Relaxed structures: W3Al5

The amount of Cd in W3Al5 was varied, by putting it in place of one Al atom (site 3 of 4) in cells of 32, 16 and 8 atoms. In each cell the atoms and the lattice relaxed.

W3Al5 (Pmmm), relaxed in vdW-DF-cx (SIESTA):
{"group": "Pmmm", "cell": {"a": 3.516, "b": 4.227, "c": 8.195}, "sites": [["Al", "1a", 0, 0, 0], ["Al", "1c", 0, 0, 0.5], ["Al", "1h", 0.5, 0.5, 0.5], ["Al", "2s", 0.5, 0, 0.2465], ["W", "1f", 0.5, 0.5, 0], ["W", "2r", 0, 0.5, 0.2562]]}

Cd substituting for Al (site 3 of 4) in W3Al5 (Pmmm), 5% Cd, relaxed in r2SCAN (VASP):
{"group": "Fmmm", "cell": {"a": 8.391, "b": 14.185, "c": 16.388}, "sites": [["Al", "4b", 0, 0, 0.5], ["Al", "8h", 0, 0.2423, 0], ["Al", "16j", 0.25, 0.25, 0.1274], ["Al", "16k", 0.25, 0.1254, 0.25], ["Al", "16n", 0.2475, 0, 0.3713], ["Al", "16o", 0.2466, 0.1271, 0.5], ["Cd", "4a", 0, 0, 0], ["W", "8c", 0, 0.25, 0.25], ["W", "8i", 0, 0, 0.2524], ["W", "16m", 0, 0.1265, 0.3832], ["W", "16m", 0, 0.1268, 0.1284]]}

Cd substituting for Al (site 3 of 4) in W3Al5 (Pmmm), 5% Cd, relaxed in PBEsol (VASP):
{"group": "Fmmm", "cell": {"a": 8.358, "b": 14.207, "c": 16.35}, "sites": [["Al", "4b", 0, 0, 0.5], ["Al", "8h", 0, 0.2437, 0], ["Al", "16j", 0.25, 0.25, 0.1277], ["Al", "16k", 0.25, 0.1255, 0.25], ["Al", "16n", 0.2481, 0, 0.3708], ["Al", "16o", 0.2475, 0.1267, 0.5], ["Cd", "4a", 0, 0, 0], ["W", "8c", 0, 0.25, 0.25], ["W", "8i", 0, 0, 0.2519], ["W", "16m", 0, 0.1263, 0.382], ["W", "16m", 0, 0.1275, 0.1279]]}

Cd substituting for Al (site 3 of 4) in W3Al5 (Pmmm), 10% Cd, relaxed in r2SCAN (VASP):
{"group": "C2/m", "cell": {"a": 7.584, "b": 8.295, "c": 8.742, "beta": 115.57}, "sites": [["Al", "2d", 0, 0.5, 0.5], ["Al", "4f", 0.25, 0.25, 0.5], ["Al", "4g", 0, 0.2614, 0], ["Al", "8j", 0.1302, 0.2467, 0.7606], ["Cd", "2c", 0, 0, 0.5], ["W", "4i", 0.0998, 0.5, 0.2434], ["W", "4i", 0.1487, 0, 0.2584], ["W", "4i", 0.2238, 0, 0.991]]}

Cd substituting for Al (site 3 of 4) in W3Al5 (Pmmm), 10% Cd, relaxed in PBEsol (VASP):
{"group": "C2/m", "cell": {"a": 7.489, "b": 8.199, "c": 8.846, "beta": 114.85}, "sites": [["Al", "2b", 0, 0.5, 0], ["Al", "4e", 0.25, 0.25, 0], ["Al", "4h", 0, 0.2355, 0.5], ["Al", "8j", 0.1299, 0.2429, 0.2613], ["Cd", "2a", 0, 0, 0], ["W", "4i", 0.1095, 0.5, 0.7559], ["W", "4i", 0.1485, 0, 0.7468], ["W", "4i", 0.2307, 0.5, 0.5041]]}

Cd substituting for Al (site 3 of 4) in W3Al5 (Pmmm), 20% Cd, relaxed in r2SCAN (VASP):
8
Lattice="0 0 3.529 4.1845 0 0 0 8.5776 0" pbc="T T T"
Al 0 0 0
W 2.092 2.051 0
Al 0 4.289 0
W 2.092 6.527 0
W 2.092 0 1.764
Al 0 2.022 1.764
Cd 2.092 4.289 1.764
Al 0 6.556 1.764

Cd substituting for Al (site 3 of 4) in W3Al5 (Pmmm), 20% Cd, relaxed in PBEsol (VASP):
8
Lattice="0 0 3.5325 4.1666 0 0 0 8.536 0" pbc="T T T"
Al 0 0 0
W 2.083 2.044 0
Al 0 4.268 0
W 2.083 6.492 0
W 2.083 0 1.766
Al 0 2.013 1.766
Cd 2.083 4.268 1.766
Al 0 6.523 1.766

Cd substituting for Al (site 3 of 4) in W3Al5 (Pmmm), 20% Cd, relaxed in vdW-DF-cx (SIESTA):
8
Lattice="0 0 3.5637 4.1906 0 0 0 8.5462 0" pbc="T T T"
Al 0 0 0
W 2.095 2.049 0
Al 0 4.273 0
W 2.095 6.498 0
W 2.095 0 1.782
Al 0 2.024 1.782
Cd 2.095 4.273 1.782
Al 0 6.522 1.782
